NbMoB4 (Pmmm)

The starting structure is that of MoB2 (P6/mmm), with half of the Mo replaced by Nb in one ordered arrangement.

We optimised the atoms and lattice with plane-wave PBEsol in GPAW, keeping the symmetry. For comparison we relaxed it with the machine-learned potential MACE-MPA-0.

Computing times, on virtual CPUs of a shared server
Method | k-points | One run
PBEsol (GPAW) | 11×11×7 | 2.1 min on 2 CPUs
r2SCAN (VASP) | 11×11×7 | not given
MACE-MPA-0 | n/a | under 1 s on 1 CPU
One run is the wall time to compute the 6-atom cell from scratch, at fixed geometry with those k-points, plus any analysis of its bands, orbitals and charges, which differs between methods.

The density of states is a broadened average over interpolated bands, and can be 20% or more from the value at the Fermi level itself.

Property | PBEsol | MACE-MPA-0
Formation energy (eV/atom) | −0.576 | −0.498
Volume per atom (Å³) | 8.85 | 9.10
Bulk modulus (GPa) | n/a | 268
Density of states at E_F (states/eV per atom) | 0.41 | n/a

It has no band gap in PBEsol, and the states at the Fermi level are mainly Mo d and Nb d.

A sample of this composition has been made, with a cell that fits P6/mmm (Hire et al., 2022).

At 0 K, MACE-MPA-0 finds it unstable, with imaginary vibration in a supercell of 48 atoms (down to 52i cm⁻¹).

data_NbMoB4
_symmetry_space_group_name_H-M 'Pmmm'
_symmetry_Int_Tables_number 47
_cell_length_a 3.053
_cell_length_b 3.287
_cell_length_c 5.292
_cell_angle_alpha 90
_cell_angle_beta 90
_cell_angle_gamma 90
loop_
_atom_site_label
_atom_site_fract_x
_atom_site_fract_y
_atom_site_fract_z
B1 0.5 0.5 0.1689
B2 0 0.5 0.3354
Nb1 0 0 0
Mo1 0.5 0 0.5